Relaxed structures: Ca2Ni2Cu

In Ca2Ni2Cu, every Ni atom was replaced by Fe or Co. Each began in the structure of Ca2Ni2Cu, and the atoms and the lattice relaxed within its symmetry.

Ca2Ni2Cu (Immm), relaxed in PBEsol (our DFT code):
{"group": "Immm", "cell": {"a": 4.157, "b": 4.991, "c": 8.563}, "sites": [["Ca", "4i", 0, 0, 0.3043], ["Cu", "2b", 0, 0.5, 0.5], ["Ni", "4g", 0, 0.253, 0]]}

Ca2Ni2Cu (Immm), relaxed in HSE06 (our DFT code):
{"group": "Immm", "cell": {"a": 4.204, "b": 5.194, "c": 8.551}, "sites": [["Ca", "4i", 0, 0, 0.3037], ["Cu", "2b", 0, 0.5, 0.5], ["Ni", "4g", 0, 0.2519, 0]]}

Ca2Ni2Cu (Immm), relaxed in LDA (CP2K):
{"group": "Immm", "cell": {"a": 4.136, "b": 4.871, "c": 8.484}, "sites": [["Ca", "4i", 0, 0, 0.3044], ["Cu", "2b", 0, 0.5, 0.5], ["Ni", "4g", 0, 0.2539, 0]]}

Ca2Fe2Cu (Immm), spin-polarized, not the ground state, relaxed in r2SCAN (our DFT code):
{"group": "Immm", "cell": {"a": 4.374, "b": 4.909, "c": 9.628}, "sites": [["Ca", "4i", 0, 0, 0.3076], ["Cu", "2b", 0, 0.5, 0.5], ["Fe", "4g", 0, 0.2338, 0]]}

Ca2Fe2Cu (Immm), spin-polarized, not the ground state, relaxed in HSE06 (our DFT code) (doubtful):
{"group": "Immm", "cell": {"a": 4.416, "b": 5.24, "c": 9.839}, "sites": [["Ca", "4i", 0, 0, 0.3065], ["Cu", "2b", 0, 0.5, 0.5], ["Fe", "4g", 0, 0.2488, 0]]}

Ca2Co2Cu (Immm), spin-polarized, relaxed in HSE06 (our DFT code) (doubtful):
{"group": "Immm", "cell": {"a": 4.498, "b": 5.19, "c": 9.088}, "sites": [["Ca", "4i", 0, 0, 0.3046], ["Co", "4g", 0, 0.243, 0], ["Cu", "2b", 0, 0.5, 0.5]]}
